Relaxed structures: Nb7Mo

In Nb7Mo, one Mo atom in 4 was replaced by W or Re. All runs used one cell of 32 atoms, in which the atoms and the lattice relaxed.

Nb7Mo (I4/mmm), relaxed in HISS:
{"group": "I4/mmm", "cell": {"a": 4.609, "c": 13.158}, "sites": [["Mo", "2b", 0, 0, 0.5], ["Nb", "2a", 0, 0, 0], ["Nb", "4e", 0, 0, 0.2479], ["Nb", "8g", 0, 0.5, 0.1215]]}

W substituting for Mo in Nb7Mo (I4/mmm), 1 in 4, relaxed in r2SCAN:
{"group": "I4/mmm", "cell": {"a": 6.551, "c": 26.316}, "sites": [["Mo", "2a", 0, 0, 0], ["Mo", "4d", 0, 0.5, 0.25], ["Nb", "4c", 0, 0.5, 0], ["Nb", "4e", 0, 0, 0.1256], ["Nb", "4e", 0, 0, 0.2502], ["Nb", "4e", 0, 0, 0.3752], ["Nb", "8g", 0, 0.5, 0.1248], ["Nb", "16m", 0.2496, 0.2496, 0.0613], ["Nb", "16m", 0.2498, 0.2498, 0.3112], ["W", "2b", 0, 0, 0.5]]}

W substituting for Mo in Nb7Mo (I4/mmm), 1 in 4, relaxed in PBEsol:
{"group": "I4/mmm", "cell": {"a": 6.492, "c": 26.075}, "sites": [["Mo", "2a", 0, 0, 0], ["Mo", "4d", 0, 0.5, 0.25], ["Nb", "4c", 0, 0.5, 0], ["Nb", "4e", 0, 0, 0.1255], ["Nb", "4e", 0, 0, 0.2502], ["Nb", "4e", 0, 0, 0.3752], ["Nb", "8g", 0, 0.5, 0.1249], ["Nb", "16m", 0.2496, 0.2496, 0.0615], ["Nb", "16m", 0.2498, 0.2498, 0.3114], ["W", "2b", 0, 0, 0.5]]}

W substituting for Mo in Nb7Mo (I4/mmm), 1 in 4, relaxed in HSE06:
{"group": "I4/mmm", "cell": {"a": 6.523, "c": 26.239}, "sites": [["Mo", "2a", 0, 0, 0], ["Mo", "4d", 0, 0.5, 0.25], ["Nb", "4c", 0, 0.5, 0], ["Nb", "4e", 0, 0, 0.126], ["Nb", "4e", 0, 0, 0.2503], ["Nb", "4e", 0, 0, 0.375], ["Nb", "8g", 0, 0.5, 0.1246], ["Nb", "16m", 0.2494, 0.2494, 0.0612], ["Nb", "16m", 0.2497, 0.2497, 0.311], ["W", "2b", 0, 0, 0.5]]}

Re substituting for Mo in Nb7Mo (I4/mmm), 1 in 4, relaxed in r2SCAN:
{"group": "I4/mmm", "cell": {"a": 6.543, "c": 26.285}, "sites": [["Mo", "2a", 0, 0, 0], ["Mo", "4d", 0, 0.5, 0.25], ["Nb", "4c", 0, 0.5, 0], ["Nb", "4e", 0, 0, 0.1254], ["Nb", "4e", 0, 0, 0.2498], ["Nb", "4e", 0, 0, 0.3748], ["Nb", "8g", 0, 0.5, 0.1245], ["Nb", "16m", 0.249, 0.249, 0.4391], ["Nb", "16m", 0.2499, 0.2499, 0.3114], ["Re", "2b", 0, 0, 0.5]]}

Re substituting for Mo in Nb7Mo (I4/mmm), 1 in 4, relaxed in PBEsol:
{"group": "I4/mmm", "cell": {"a": 6.486, "c": 26.041}, "sites": [["Mo", "2a", 0, 0, 0], ["Mo", "4d", 0, 0.5, 0.25], ["Nb", "4c", 0, 0.5, 0], ["Nb", "4e", 0, 0, 0.1253], ["Nb", "4e", 0, 0, 0.2498], ["Nb", "4e", 0, 0, 0.375], ["Nb", "8g", 0, 0.5, 0.1247], ["Nb", "16m", 0.2492, 0.2492, 0.4389], ["Nb", "16m", 0.2499, 0.2499, 0.3115], ["Re", "2b", 0, 0, 0.5]]}

Re substituting for Mo in Nb7Mo (I4/mmm), 1 in 4, relaxed in HSE06:
{"group": "I4/mmm", "cell": {"a": 6.515, "c": 26.203}, "sites": [["Mo", "2a", 0, 0, 0], ["Mo", "4d", 0, 0.5, 0.25], ["Nb", "4c", 0, 0.5, 0], ["Nb", "4e", 0, 0, 0.1256], ["Nb", "4e", 0, 0, 0.2495], ["Nb", "4e", 0, 0, 0.3744], ["Nb", "8g", 0, 0.5, 0.1242], ["Nb", "16m", 0.2491, 0.2491, 0.4392], ["Nb", "16m", 0.2499, 0.2499, 0.3112], ["Re", "2b", 0, 0, 0.5]]}

Re substituting for Mo in Nb7Mo (I4/mmm), 1 in 4, relaxed in HISS:
{"group": "I4/mmm", "cell": {"a": 6.511, "c": 26.296}, "sites": [["Mo", "2a", 0, 0, 0], ["Mo", "4d", 0, 0.5, 0.25], ["Nb", "4c", 0, 0.5, 0], ["Nb", "4e", 0, 0, 0.1258], ["Nb", "4e", 0, 0, 0.2495], ["Nb", "4e", 0, 0, 0.3743], ["Nb", "8g", 0, 0.5, 0.1239], ["Nb", "16m", 0.249, 0.249, 0.4396], ["Nb", "16m", 0.2499, 0.2499, 0.3109], ["Re", "2b", 0, 0, 0.5]]}
